Crystal record: ScTlTe2 (I4/mcm)

The starting structure is that of TlInTe2 (I4/mcm), with In replaced by Sc.

PBEsol: plane-wave DFT, gave the structure
PBE0: hybrid DFT, at the PBEsol geometry
PET-MAD-S 1.6: machine-learned potential, relaxed for itself
r2SCAN: meta-GGA DFT, relaxed for itself

Computing times, on virtual CPUs of a shared Intel Xeon (Granite Rapids) server
Method | k-points | One run
PBEsol | 5×5×5 | 62 s on 1 CPU
r2SCAN | 5×5×5 | 81 s on 1 CPU
PBE0 | 3×3×3 | 4.2 min on 1 CPU
PET-MAD-S 1.6 | n/a | under 1 s on 1 CPU
One run is the wall time to compute the 8-atom cell from scratch, at fixed geometry with those k-points, plus any analysis of its bands, orbitals and charges, which differs between methods.

A machine-learned potential finds that this structure, once disturbed, distorts and gains at least 29 meV per atom. The PBE0 k-mesh misses a band edge, which was reached by a step of 0.32 eV along the PBEsol bands. Spin-orbit coupling is left out of the properties listed below, though the crystal holds Te and Tl.

data_ScTlTe2
_symmetry_space_group_name_H-M 'I4/mcm'
_symmetry_Int_Tables_number 140
_cell_length_a 8.336
_cell_length_b 8.336
_cell_length_c 7.306
_cell_angle_alpha 90
_cell_angle_beta 90
_cell_angle_gamma 90
loop_
_atom_site_label
_atom_site_fract_x
_atom_site_fract_y
_atom_site_fract_z
Sc1 0 0.5 0.25
Te1 0.1796 0.3204 0
Tl1 0 0 0.25

Property | PBEsol | PBE0 | PET-MAD-S 1.6 | r2SCAN
Band gap (eV) | 0.93 | 2.27 | n/a | 1.46
Formation energy (eV/atom) | −0.723 | n/a | −0.957 | n/a
Volume per atom (Å³) | 31.73 | n/a | 34.41 | 34.69
Highest TO phonon at Γ (cm⁻¹) | 266 | n/a | 267 | 278

In PBEsol the gap is nearly direct; the valence edge is mainly Te p; the conduction edge is mainly Sc d.

A sample of this composition has been made, with a cell that fits R-3m (Teske et al., 2008).

At 0 K, PBEsol finds it unstable against strain.